Nb2WTa5 (Imm2)

This crystal was derived from Nb2WMo5 (Imm2; itself made from Mo by substitution) by replacing Mo by Ta.

Structure relaxed by r2SCAN in our DFT code. Also run on that structure: the hybrid HSE06 (our DFT code). Relaxed separately: PBEsol (our DFT code) and the machine-learned potential MACE-MPA-0.

Computing times, on virtual CPUs of a shared AMD EPYC server
Method | k-points | One run
r2SCAN (our DFT code) | 12×12×12 | 3.1 min on 2 CPUs
r2SCAN (VASP) | 12×12×12 | not given
PBEsol (our DFT code) | 12×12×12 | 3 min on 1 CPU
r2SCAN+rVV10 (our DFT code) | 12×12×12 | 1.8 min on 2 CPUs
HSE06 (our DFT code) | 10×10×10 | 4.6 min on 16 CPUs
MACE-MPA-0 | n/a | under 1 s on 1 CPU
One run is the wall time to compute the 8-atom cell from scratch, at fixed geometry with those k-points, plus any analysis of its bands, orbitals and charges, which differs between methods.

HSE06 tends to make a metal's bands too wide and its moments too large, so a GGA is often nearer to measurement. The density of states is a broadened average over interpolated bands, and can be 20% or more from the value at the Fermi level itself.

Formation energy (eV/atom): r2SCAN gives −0.016, PBEsol gives −0.019, MACE-MPA-0 gives −0.022
Volume per atom (Å³): r2SCAN gives 17.72, PBEsol gives 17.33, MACE-MPA-0 gives 17.98
Bulk modulus (GPa): MACE-MPA-0 gives 212
Density of states at E_F (states/eV per atom): r2SCAN gives 1.15, HSE06 gives 0.98, PBEsol gives 1.19

It has no band gap in r2SCAN, and the states at the Fermi level are mainly Ta d and Nb d. It has none in HSE06 either.

At 0 K, MACE-MPA-0 finds no imaginary vibration in a supercell of 64 atoms.

The crystal is orthorhombic (Imm2). Its primitive cell in extended XYZ format, in Å:
8
Lattice="-3.2793 0 0 0 4.6282 0 1.6397 -2.3141 -9.3395" pbc="T T T"
Nb -1.64 2.314 -9.28
Nb -1.64 0 -2.308
Ta 0 0 -9.331
Ta -1.64 0 -6.978
Ta 0 0 -4.633
Ta -1.64 2.314 -4.772
Ta 0 2.314 -2.379
W 0 2.314 -7.018